Relaxed structures: Pt2GeSi

One point defect at a time was put into Pt2GeSi: Ge vacancy; Si-on-Ge antisite; Ge interstitial. The perfect cell has 32 atoms. Its lattice was held, and the atoms relaxed.

A neutral Ge vacancy in Pt2GeSi (Pmc21), 32-atom cell, relaxed in r2SCAN:
31
Lattice="0 6.0622 5.6926 0 -6.0622 5.6926 7.3204 0 5.6926" pbc="T T T"
Ge 1.829 0.97 4.639
Pt 0.001 -0.44 5.617
Pt 3.657 -0.408 5.671
Pt 0.003 5.655 5.671
Pt 1.862 -2.782 5.774
Pt 1.798 3.28 5.774
Si 3.677 1.97 6.712
Si 3.693 -3.985 6.799
Ge 1.882 -0.964 7.486
Ge 1.779 5.098 7.486
Pt 3.636 -5.677 8.477
Pt 0.024 0.385 8.477
Pt 3.694 0.41 8.517
Pt 7.286 0.41 8.517
Pt 1.858 -3.274 8.624
Pt 5.49 -3.345 8.604
Pt 1.803 2.788 8.624
Pt 5.49 2.752 8.571
Si 3.757 -1.93 9.432
Si 7.223 -1.93 9.432
Si 3.67 4.034 9.611
Si 7.311 4.034 9.611
Ge 1.832 0.97 10.332
Ge 5.49 0.993 10.339
Ge 5.49 -5.126 10.367
Pt 3.659 -0.44 11.309
Pt 5.49 -2.766 11.409
Pt 5.49 3.3 11.483
Si 7.304 -4.092 12.405
Si 7.287 2.077 12.491
Ge 5.49 -0.994 13.169

A neutral Ge vacancy in Pt2GeSi (Pmc21), 32-atom cell, relaxed in PBEsol:
31
Lattice="0 6.0215 5.6506 0 -6.0215 5.6506 7.3186 0 5.6506" pbc="T T T"
Ge 1.826 0.953 4.612
Pt 0.002 -0.436 5.599
Pt 1.85 -2.736 5.697
Pt 3.661 -0.406 5.652
Pt 1.809 3.285 5.697
Si 3.686 -3.946 6.735
Si 3.674 1.974 6.668
Ge 1.881 -0.951 7.443
Ge 1.778 5.071 7.443
Pt 3.632 -5.634 8.434
Pt 0.028 0.388 8.434
Pt 1.842 -3.28 8.527
Pt 5.489 -3.344 8.515
Pt 3.715 0.397 8.467
Pt 7.263 0.397 8.467
Pt 1.817 2.741 8.527
Pt 5.489 2.717 8.48
Si 3.752 -1.941 9.371
Si 7.225 -1.941 9.371
Si 3.672 3.996 9.541
Si 7.305 3.996 9.541
Ge 5.489 -5.098 10.295
Ge 1.833 0.953 10.262
Ge 5.489 0.987 10.281
Pt 3.657 -0.436 11.249
Pt 5.489 -2.726 11.302
Pt 7.317 5.616 11.303
Pt 5.489 3.312 11.378
Si 7.304 -4.048 12.318
Si 7.292 2.076 12.386
Ge 5.489 -0.975 13.083

A neutral Si-on-Ge antisite in Pt2GeSi (Pmc21), 32-atom cell, relaxed in r2SCAN:
32
Lattice="0 6.0622 5.6926 0 -6.0622 5.6926 7.3204 0 5.6926" pbc="T T T"
Si 0.005 -2.018 3.871
Ge 1.842 0.974 4.653
Pt 0.01 -0.409 5.637
Pt 1.833 -2.748 5.742
Pt 3.701 -0.414 5.667
Pt 1.827 3.314 5.742
Si 3.651 -4.039 6.735
Si 0.009 2.023 6.735
Si 3.667 2.034 6.738
Ge 1.835 -0.981 7.499
Si 5.49 -1.012 7.49
Ge 1.825 5.081 7.499
Pt 3.649 -5.648 8.5
Pt 0.011 0.414 8.5
Pt 3.736 0.363 8.457
Pt 7.245 0.363 8.457
Pt 1.8 -3.32 8.591
Pt 5.49 -3.274 8.557
Pt 1.86 2.742 8.591
Pt 5.49 2.752 8.599
Si 3.655 -2.018 9.563
Si 3.669 4.038 9.597
Si 7.311 4.038 9.597
Ge 5.49 -5.059 10.327
Ge 1.818 0.974 10.346
Ge 5.49 0.983 10.36
Pt 3.65 -0.409 11.33
Pt 5.49 -2.739 11.426
Pt 7.28 5.649 11.36
Pt 5.49 3.346 11.459
Si 7.314 -4.028 12.43
Ge 5.49 -0.974 13.19

A neutral Si-on-Ge antisite in Pt2GeSi (Pmc21), 32-atom cell, relaxed in PBEsol:
32
Lattice="0 6.0215 5.6506 0 -6.0215 5.6506 7.3186 0 5.6506" pbc="T T T"
Si 0.005 -2.019 3.84
Ge 1.838 0.96 4.629
Pt 0.008 -0.411 5.618
Pt 3.697 -0.413 5.647
Pt 1.833 -2.707 5.669
Pt 1.827 3.315 5.669
Si 3.649 -3.999 6.682
Si 0.01 2.023 6.682
Si 3.665 2.032 6.684
Si 5.489 -0.996 7.443
Ge 1.833 -0.967 7.455
Ge 1.826 5.054 7.455
Pt 3.73 0.367 8.419
Pt 7.247 0.367 8.419
Pt 3.652 -5.606 8.459
Pt 1.801 -3.322 8.497
Pt 5.489 -3.274 8.467
Pt 0.008 0.415 8.459
Pt 1.858 2.7 8.497
Pt 5.489 2.712 8.505
Si 3.655 -2.019 9.491
Si 3.667 3.999 9.521
Si 7.311 3.999 9.521
Ge 5.489 -5.032 10.264
Ge 1.821 0.96 10.279
Ge 5.489 0.971 10.295
Pt 5.489 -2.7 11.313
Pt 3.652 -0.411 11.269
Pt 5.489 3.342 11.344
Pt 7.28 5.608 11.298
Si 7.313 -3.989 12.335
Ge 5.489 -0.961 13.104

A neutral Ge interstitial in Pt2GeSi (Pmc21), 32-atom cell, relaxed in r2SCAN:
33
Lattice="0 6.0622 5.6926 0 -6.0622 5.6926 7.3204 0 5.6926" pbc="T T T"
Si 0.491 -1.925 3.962
Ge 1.863 0.931 4.674
Pt 1.95 -2.773 5.693
Pt 3.72 -0.535 5.672
Pt 1.928 3.277 5.672
Pt 0.039 5.536 5.652
Pt 0.161 -0.292 5.887
Si 0.265 -4.259 6.645
Si 3.535 1.814 6.7
Si 0.015 1.964 6.849
Ge 5.469 -1.101 7.432
Ge 1.761 4.957 7.49
Ge 1.843 -1.12 7.563
Pt 5.174 -3.573 8.381
Pt 1.625 -3.482 8.544
Pt 3.657 0.283 8.495
Pt 7.215 0.326 8.451
Pt 1.813 2.558 8.485
Pt 3.532 -5.856 8.58
Pt 5.399 2.661 8.623
Si 3.394 -2.154 9.537
Si 3.632 3.938 9.569
Si 7.246 3.934 9.567
Pt 5.611 -1.509 10.042
Ge 5.456 -5.263 10.215
Ge 1.816 0.907 10.303
Ge 5.512 0.972 10.447
Pt 5.629 3.249 11.404
Pt 3.568 -0.331 11.48
Ge 5.58 -3.255 11.718
Si 3.649 1.894 12.407
Ge 5.458 -1.06 13.163
Pt 7.29 0.263 14.299

A neutral Ge interstitial in Pt2GeSi (Pmc21), 32-atom cell, relaxed in PBEsol:
33
Lattice="0 6.0215 5.6506 0 -6.0215 5.6506 7.3186 0 5.6506" pbc="T T T"
Si 0.403 -2.006 3.889
Ge 1.822 0.892 4.628
Pt 1.87 -2.745 5.637
Pt 3.665 -0.533 5.636
Pt 1.821 3.271 5.622
Pt 0.007 5.491 5.632
Pt 0.107 -0.324 5.842
Si 0.203 -4.22 6.604
Si 3.475 1.803 6.614
Si 3.644 -4.089 6.736
Ge 5.486 -1.066 7.354
Ge 1.871 -1.09 7.496
Ge 1.78 4.93 7.472
Pt 5.426 -3.592 8.265
Pt 1.741 -3.503 8.433
Pt 3.709 0.317 8.439
Pt 7.256 0.325 8.429
Pt 1.884 2.517 8.422
Pt 3.585 -5.789 8.545
Pt 5.477 2.624 8.523
Pt 0.045 0.249 8.555
Si 3.321 -2.064 9.511
Si 3.663 3.884 9.491
Si 7.302 3.886 9.492
Pt 5.52 -1.471 9.927
Ge 5.48 -5.245 10.156
Ge 1.837 0.892 10.266
Ge 5.493 0.975 10.394
Pt 5.506 3.263 11.268
Pt 3.562 -0.337 11.462
Ge 5.502 -3.214 11.601
Si 7.318 1.956 12.418
Ge 5.484 -1.042 13.099
